Relaxed structures: Te

One point defect at a time was put into pure Te: Te vacancy; Li interstitial; H interstitial. The perfect cell has 27 atoms. Its lattice was held, and the atoms relaxed.

A neutral Li interstitial in Te (P3121), 27-atom cell, relaxed in PBE+D3(BJ) (GPAW):
28
Lattice="-6.4463 -3.7218 5.9554 0 7.4436 5.9554 -6.4463 3.7218 -5.9554" pbc="T T T"
Te -5.296 3.54 -4.015
Te -7.168 4.621 -1.926
Te -2.777 2.622 0.007
Te -11.275 2.737 -0.034
Te -4.875 6.484 0.047
Te -7.023 2.58 0.064
Te -9.425 3.791 1.946
Te -7.339 -0.018 1.999
Te -3.09 -0.017 1.955
Te -5.221 3.726 1.992
Te -0.977 3.743 1.952
Te -7.378 7.447 1.986
Te -3.026 7.47 2.004
Li -11.543 2.328 2.983
Te -9.152 1.019 4.017
Te -4.899 1.109 3.965
Te -7.055 4.79 3.991
Te -2.782 4.795 3.97
Te -11.331 4.892 4.022
Te -9.189 8.492 3.984
Te -4.905 8.473 4.015
Te -2.748 2.712 5.946
Te -0.689 6.368 5.906
Te -7.034 2.691 5.962
Te -9.16 6.412 5.979
Te -4.909 6.371 5.963
Te -5.206 3.722 7.934
Te -7.044 4.778 9.933

A neutral H interstitial in Te (P3121), 27-atom cell, relaxed in PBE+D3(BJ) (GPAW):
28
Lattice="-6.4463 -3.7218 5.9554 0 7.4436 5.9554 -6.4463 3.7218 -5.9554" pbc="T T T"
H -6.192 4.174 -2.984
Te -7.355 4.92 -1.7
Te -11.357 2.642 0
Te -7.082 2.696 0.038
Te -2.767 2.663 -0.006
Te -4.936 6.378 -0.012
Te -11.41 -0.182 1.688
Te -5.2 3.685 1.939
Te -7.337 -0.018 1.976
Te -3.107 -0.007 2.028
Te -9.544 3.682 1.989
Te -0.967 3.695 1.999
Te -7.384 7.445 1.983
Te -3.073 7.382 1.956
Te -9.219 1.016 3.944
Te -4.908 8.477 3.916
Te -4.973 1.036 3.987
Te -11.388 4.747 3.955
Te -7.047 4.777 3.956
Te -2.803 4.808 3.967
Te -9.209 8.498 3.96
Te -9.056 6.311 5.845
Te -7.051 2.686 5.949
Te -4.894 6.421 5.949
Te -0.58 6.386 5.905
Te -2.909 2.762 6.054
Te -5.242 3.734 7.943
Te -7.111 4.788 9.96
